Relaxed structures: SiGe

Films of SiGe with (010) faces were cut to different thicknesses. Hydrogen caps every broken bond. Indices refer to the conventional cell of the ordered crystal (Pmm2). On the cubic axes of the simpler crystal in which Si and Ge aren't told apart, (010) is of the type {110}. The in-plane lattice was held at the bulk's, and all atoms relaxed.

The (010) surface of SiGe (Pmm2), 5.9 Å film, hydrogen-capped, relaxed in PBE (GPAW):
10
Lattice="5.5985 0 0 0 3.975 0 0 0 19.5348" pbc="T T F"
H 3.34 0 6.498
H 0.878 1.988 6.628
Ge 4.218 0 7.795
Si 5.582 1.988 7.84
Ge 2.73 0 9.767
Si 1.338 1.988 9.767
Ge 4.218 0 11.739
Si 5.582 1.988 11.695
H 0.878 1.988 12.907
H 3.34 0 13.037

The (010) surface of SiGe (Pmm2), 13.9 Å film, hydrogen-capped, relaxed in PBE (GPAW):
18
Lattice="5.5985 0 0 0 3.975 0 0 0 27.4558" pbc="T T F"
H 3.361 0 6.472
H 0.897 1.988 6.645
Ge 4.224 0 7.781
Si 5.586 1.988 7.848
Ge 2.733 0 9.752
Si 1.338 1.988 9.784
Si 0.003 1.988 11.737
Ge 4.204 0 11.754
Si 2.803 0 13.728
Ge 1.405 1.988 13.728
Ge 4.204 0 15.702
Si 0.003 1.988 15.719
Ge 2.733 0 17.704
Si 1.338 1.988 17.672
Si 5.586 1.988 19.608
Ge 4.224 0 19.675
H 0.897 1.988 20.811
H 3.361 0 20.984

The (010) surface of SiGe (Pmm2), 21.8 Å film, hydrogen-capped, relaxed in PBE (GPAW):
26
Lattice="5.5985 0 0 0 3.975 0 0 0 35.3769" pbc="T T F"
H 3.368 0 6.464
H 0.903 1.988 6.644
Ge 4.227 0 7.774
Si 5.589 1.988 7.845
Ge 2.736 0 9.745
Si 1.341 1.988 9.782
Ge 4.207 0 11.746
Si 0.006 1.988 11.736
Si 2.806 0 13.718
Ge 1.409 1.988 13.73
Ge 4.209 0 15.689
Si 0.006 1.988 15.726
Ge 2.736 0 17.688
Si 1.339 1.988 17.688
Ge 4.209 0 19.688
Si 0.006 1.988 19.651
Ge 1.409 1.988 21.647
Si 2.806 0 21.659
Ge 4.207 0 23.631
Si 0.006 1.988 23.641
Ge 2.736 0 25.632
Si 1.341 1.988 25.595
Si 5.589 1.988 27.532
Ge 4.227 0 27.603
H 0.903 1.988 28.733
H 3.368 0 28.913
